Relaxed structures: Sb2Se3

In a sheet of Sb2Se3, a fraction x of the Se atoms was replaced by S. Every composition used one cell of 10 atoms with 6 of these sites, and the atoms and the in-plane lattice relaxed.

A sheet of Sb4Se5S, relaxed in PBE (VASP):
10
Lattice="0 6.9956 0 -4.0378 0 0 0 0 19.8178" pbc="T T F"
Se -2.019 1.16 6.466
Se 0 4.681 6.546
Sb 0 2.315 8.038
Sb -2.019 5.868 8.109
S 0 0 9.909
Se -2.019 3.498 9.909
Sb -2.019 1.128 11.709
Sb 0 4.681 11.78
Se 0 2.315 13.271
Se -2.019 5.835 13.351

A sheet of Sb2SeS2, relaxed in PBE (VASP):
10
Lattice="0 6.8811 0 -3.9699 0 0 0 0 19.7349" pbc="T T F"
S -1.985 1.146 6.521
S 0 4.587 6.521
Sb 0 2.296 7.928
Sb -1.985 5.737 7.928
Se 0 0 9.867
Se -1.985 3.441 9.867
Sb -1.985 1.144 11.806
Sb 0 4.585 11.806
S 0 2.295 13.213
S -1.985 5.735 13.213

A sheet of Sb4SeS5, relaxed in PBE (VASP):
10
Lattice="0 6.8351 0 -3.9454 0 0 0 0 19.6521" pbc="T T F"
S -1.973 1.136 6.485
S 0 4.57 6.561
Sb 0 2.264 7.908
Sb -1.973 5.73 7.98
S 0 0 9.826
Se -1.973 3.418 9.826
Sb -1.973 1.105 11.672
Sb 0 4.571 11.744
S 0 2.265 13.091
S -1.973 5.7 13.167
